Computed properties of Ca2Rh (Pnma)

This crystal was derived from Ca2Rh (Fm-3m) by relaxing it anew from a structure of space group Pnma.

r2SCAN: meta-GGA DFT (our DFT code), gave the structure
HSE06: hybrid DFT (our DFT code), relaxed for itself
PBEsol: plane-wave DFT (our DFT code), relaxed for itself
PET-OMat-S: machine-learned potential, relaxed for itself

Computing times, on virtual CPUs of a shared AMD EPYC server
Method | k-points | One run
r2SCAN (our DFT code) | 4×7×4 | 90 s on 1 CPU
r2SCAN (GPAW) | 4×7×4 | not given
PBEsol (our DFT code) | 4×7×4 | 58 s on 1 CPU
OFR2 (VASP) | 4×7×4 | not given
r2SCAN (our DFT code, second run) | 4×7×4 | 54 s on 1 CPU
HISS (our DFT code) | 4×7×4 | 53 s on 8 CPUs
HSE06 (our DFT code) | 4×7×4 | 52 s on 8 CPUs
PET-OMat-S | n/a | under 1 s on 1 CPU
One run is the wall time to compute the 12-atom cell from scratch, at fixed geometry with those k-points, plus any analysis of its bands, orbitals and charges, which differs between methods.

HSE06 tends to make a metal's bands too wide and its moments too large, so a GGA is often nearer to measurement. The density of states is a broadened average over interpolated bands, and can be 20% or more from the value at the Fermi level itself.

Orthorhombic, Pnma (No. 62), with a = 7.529 Å, b = 4.385 Å, c = 9.087 Å
Ca 4c (0.023, 1/4, 0.828), 4c (0.153, 1/4, 0.438)
Rh 4c (0.257, 1/4, 0.129)

Formation energy (eV/atom): r2SCAN gives −0.302, HSE06 gives −0.337, PBEsol gives −0.259, PET-OMat-S gives −0.306
Volume per atom (Å³): r2SCAN gives 25.00, HSE06 gives 25.49, PBEsol gives 24.18, PET-OMat-S gives 25.57
Bulk modulus (GPa): HSE06 gives 45, PBEsol gives 48, PET-OMat-S gives 42
Density of states within 0.4 eV of E_F (states/eV per atom): r2SCAN gives 0.48, HSE06 gives 0.40, PBEsol gives 0.49
Shear modulus (GPa): PBEsol gives 17, PET-OMat-S gives 17
Debye temperature from elasticity (K): PBEsol gives 235, PET-OMat-S gives 234
Highest phonon at Γ (cm⁻¹): HSE06 gives 225, PBEsol gives 229, PET-OMat-S gives 216

It has no band gap in r2SCAN. It has none in HISS or HSE06 either. Local-orbital optB88-vdW in the program SIESTA disagrees on the formation energy, giving −0.479 eV/atom.

At 0 K, PBEsol finds no imaginary vibration at the zone centre. In r2SCAN another structure, of space group I4/mcm, lies 30 meV/atom lower.